Crystal record: Fe2PtPd3Ni6 (Pmm2)

The starting structure is that of Ni3Fe (Pm-3m), with 1/3 of the Fe replaced by Pt and 1/3 of the Ni replaced by Pd in one ordered arrangement.

How was it computed?
PBE: plane-wave DFT (VASP), gave the structure
MACE-MPA-0: machine-learned potential, relaxed for itself
SCAN: meta-GGA DFT (VASP), relaxed for itself

Computing times, on virtual CPUs of a shared server
Method | k-points | One run
PBE (VASP) | 8×9×3 | 3.4 min on 16 CPUs
SCAN (VASP) | 8×9×3 | 15 min on 16 CPUs
MACE-MPA-0 | n/a | under 1 s on 1 CPU
One run is the wall time to compute the 12-atom cell from scratch, at fixed geometry with those k-points, plus any analysis of its bands, orbitals and charges, which differs between methods.

The density of states is a broadened average over interpolated bands, and can be 20% or more from the value at the Fermi level itself. The spins were started parallel, and another order may lie lower.

What does the calculation predict?
Property | PBE | MACE-MPA-0 | SCAN
Formation energy (eV/atom) | −0.048 | −0.045 | n/a
Spin moment per atom (μB) | 0.93 | n/a | 1.01
Volume per atom (Å³) | 12.69 | 12.75 | 12.18
Bulk modulus (GPa) | n/a | 191 | n/a
Density of states within 0.4 eV of E_F (states/eV per atom) | 1.10 | n/a | 0.80

It has no band gap in PBE.

What is known of its stability?
At 0 K, MACE-MPA-0 finds no imaginary vibration in a supercell of 48 atoms.

Where are the atoms?
The crystal is orthorhombic, Pmm2 (No. 25), with a = 3.678 Å, b = 3.720 Å, c = 11.131 Å. Its sites are Fe 1a (0, 0, 0.9923), 1a (0, 0, 0.6770); Ni 1c (1/2, 0, 0.8422), 1d (1/2, 1/2, 0.9919), 1b (0, 1/2, 0.8423), 1b (0, 1/2, 0.5032), 1c (1/2, 0, 0.1534), 1d (1/2, 1/2, 0.3304); Pd 1c (1/2, 0, 0.5057), 1d (1/2, 1/2, 0.6795), 1b (0, 1/2, 0.1532); Pt 1a (0, 0, 0.3290).